Relaxed structures: In3Ga4P3As4

In In3Ga4P3As4, every P atom was replaced by N or Sb. Each began in the structure of In3Ga4P3As4, and the atoms and the lattice relaxed within its symmetry.

In3Ga4P3As4 (R3m), relaxed in PBEsol (VASP):
{"group": "R3m", "cell": {"a": 4.064, "c": 70.075}, "sites": [["As", "3a", 0, 0, 0.2495], ["As", "3a", 0, 0, 0.3938], ["As", "3a", 0, 0, 0.6808], ["As", "3a", 0, 0, 0.968], ["Ga", "3a", 0, 0, 0.0029], ["Ga", "3a", 0, 0, 0.4289], ["Ga", "3a", 0, 0, 0.7159], ["Ga", "3a", 0, 0, 0.855], ["In", "3a", 0, 0, 0.1419], ["In", "3a", 0, 0, 0.2867], ["In", "3a", 0, 0, 0.568], ["P", "3a", 0, 0, 0.1055], ["P", "3a", 0, 0, 0.5317], ["P", "3a", 0, 0, 0.8214]]}

In3Ga4N3As4 (R3m), unstable to distortion according to a learned potential, relaxed in PBEsol (VASP):
{"group": "R3m", "cell": {"a": 3.777, "c": 66.386}, "sites": [["As", "3a", 0, 0, 0.2426], ["As", "3a", 0, 0, 0.4017], ["As", "3a", 0, 0, 0.6844], ["As", "3a", 0, 0, 0.9671], ["Ga", "3a", 0, 0, 0.0037], ["Ga", "3a", 0, 0, 0.4388], ["Ga", "3a", 0, 0, 0.7212], ["Ga", "3a", 0, 0, 0.8499], ["In", "3a", 0, 0, 0.1452], ["In", "3a", 0, 0, 0.2813], ["In", "3a", 0, 0, 0.5563], ["N", "3a", 0, 0, 0.1125], ["N", "3a", 0, 0, 0.5242], ["N", "3a", 0, 0, 0.8211]]}

In3Ga4Sb3As4 (R3m), relaxed in PBEsol (VASP):
{"group": "R3m", "cell": {"a": 4.27, "c": 73.45}, "sites": [["As", "3a", 0, 0, 0.0309], ["As", "3a", 0, 0, 0.3213], ["As", "3a", 0, 0, 0.6114], ["As", "3a", 0, 0, 0.7457], ["Ga", "3a", 0, 0, 0.1422], ["Ga", "3a", 0, 0, 0.2877], ["Ga", "3a", 0, 0, 0.578], ["Ga", "3a", 0, 0, 0.9974], ["In", "3a", 0, 0, 0.4246], ["In", "3a", 0, 0, 0.7097], ["In", "3a", 0, 0, 0.8609], ["Sb", "3a", 0, 0, 0.178], ["Sb", "3a", 0, 0, 0.4631], ["Sb", "3a", 0, 0, 0.8989]]}
